Relaxed structures: LiHS

In LiHS, one S atom in 8 (site 1 of 2) was replaced by P, Cl or Br. All runs used one cell of 24 atoms, in which the atoms and the lattice relaxed.

P substituting for S (site 1 of 2) in LiHS (Pmc21), 1 in 8, spin-polarized, relaxed in r2SCAN (VASP):
24
Lattice="3.9443 -0.0478 6.0028 4.1106 0.0227 -6.1089 -4.0551 7.7935 0.0103" pbc="T T T"
Li 2.119 1.995 -4.565
Li 1.949 5.863 -4.576
H 4.618 0.102 -3.182
S 5.954 0.035 -3.067
S 2.163 3.943 -3.022
H 3.503 3.956 -2.934
Li 1.989 1.966 -1.503
Li 6.041 1.965 -1.541
Li 2.053 5.905 -1.507
H -0.065 6.334 -1.257
S 4.039 2.004 -0.036
S 0.02 2.088 0.042
H 4.028 3.347 -0.015
S 3.972 5.982 -0.043
H 4.003 7.324 0.007
H 0.03 3.445 0.062
P -0.053 5.876 0.096
Li 2.068 1.94 1.5
Li 2.099 5.819 1.496
H 4.523 0.024 2.749
S 5.847 -0.009 2.967
S 2.109 3.906 3.051
H 3.438 3.917 3.249
Li 1.738 5.864 4.539

P substituting for S (site 1 of 2) in LiHS (Pmc21), 1 in 8, spin-polarized, relaxed in PBEsol (GPAW):
24
Lattice="3.8268 -0.0649 5.984 4.1223 -0.0486 -6.1786 -4.0867 7.726 0.0878" pbc="T T T"
Li 2.144 1.927 -4.597
Li 1.949 5.748 -4.578
H 4.538 -0.016 -3.358
S 5.88 -0.054 -3.121
S 2.141 3.835 -3.043
H 3.493 3.859 -2.867
Li 5.916 1.851 -1.577
Li 1.92 1.889 -1.51
Li 1.946 5.739 -1.506
H -0.133 6.231 -1.222
S 3.951 1.956 -0.06
H 3.953 3.319 -0.067
S 3.857 5.899 -0.057
H 3.904 7.264 -0.075
H 0.044 3.477 0.03
S -0.004 2.079 0.064
P -0.123 5.672 0.118
Li 2.025 1.912 1.512
Li 2.024 5.711 1.5
H 4.362 -0.065 2.609
S 5.695 -0.078 2.896
S 2.033 3.839 3.077
H 3.366 3.857 3.361
Li 1.562 5.76 4.561

Br substituting for S (site 1 of 2) in LiHS (Pmc21), 1 in 8, spin-polarized, relaxed in r2SCAN (VASP):
24
Lattice="3.955 0.0129 6.1277 3.955 0.0129 -6.1277 -3.9289 7.8308 0" pbc="T T T"
Li 2.06 1.888 -4.61
Li 1.973 5.826 -4.57
S 2.192 3.869 -3.094
H 3.534 3.859 -3.109
S 1.952 7.789 -3.07
H 0.611 7.831 -3.039
Li 2.08 1.946 -1.502
Li 2.142 5.805 -1.55
H 4.06 0.524 0
S 0.076 1.949 0
S 4.067 1.873 0
H -0.001 3.294 0
H 2.299 3.815 0
Br 0.062 5.846 0
S 4.045 5.955 0
H 4.076 7.299 0
Li 2.08 1.946 1.502
Li 2.142 5.805 1.55
H 0.611 7.831 3.039
S 2.192 3.869 3.094
H 3.534 3.859 3.109
S 1.952 7.789 3.07
Li 2.06 1.888 4.61
Li 1.973 5.826 4.57

Br substituting for S (site 1 of 2) in LiHS (Pmc21), 1 in 8, spin-polarized, relaxed in PBEsol (GPAW):
24
Lattice="3.9056 0.0274 6.1771 3.9056 0.0274 -6.1771 -3.8507 7.7067 0" pbc="T T T"
Li 2.067 1.857 -4.644
Li 1.941 5.756 -4.599
H 4.44 0.069 -3.067
S 2.193 3.813 -3.124
H 3.555 3.817 -3.14
S 1.95 7.687 -3.1
Li 2.125 5.716 -1.565
Li 2.078 1.934 -1.503
H 4.023 0.462 0
S 4.047 1.837 0
S 0.101 1.939 0
H 0.002 3.307 0
H 2.298 3.663 0
Br 0.068 5.75 0
S 3.992 5.908 0
H 4.003 7.275 0
Li 2.078 1.934 1.503
Li 2.125 5.716 1.565
H 4.44 0.069 3.067
S 2.193 3.813 3.124
H 3.555 3.817 3.14
S 1.95 7.687 3.1
Li 2.067 1.857 4.644
Li 1.941 5.756 4.599
